Relaxed structures: SrAl2TiO6

In SrAl2TiO6, every Ti atom was replaced by Zr, Nb or Sn. Each began in the structure of SrAl2TiO6, and the atoms and the lattice relaxed within its symmetry.

SrAl2NbO6 (I-42m), unstable to distortion according to a learned potential, relaxed in PBEsol:
{"group": "I-42m", "cell": {"a": 5.136, "c": 7.54}, "sites": [["Al", "4d", 0, 0.5, 0.25], ["Nb", "2b", 0, 0, 0.5], ["O", "4c", 0, 0.5, 0], ["O", "8i", 0.1767, 0.1767, 0.7163], ["Sr", "2a", 0, 0, 0]]}

SrAl2SnO6 (I-42m), unstable to distortion according to a learned potential, relaxed in PBEsol:
{"group": "I-42m", "cell": {"a": 5.273, "c": 7.412}, "sites": [["Al", "4d", 0, 0.5, 0.25], ["O", "4c", 0, 0.5, 0], ["O", "8i", 0.1817, 0.1817, 0.7167], ["Sn", "2b", 0, 0, 0.5], ["Sr", "2a", 0, 0, 0]]}
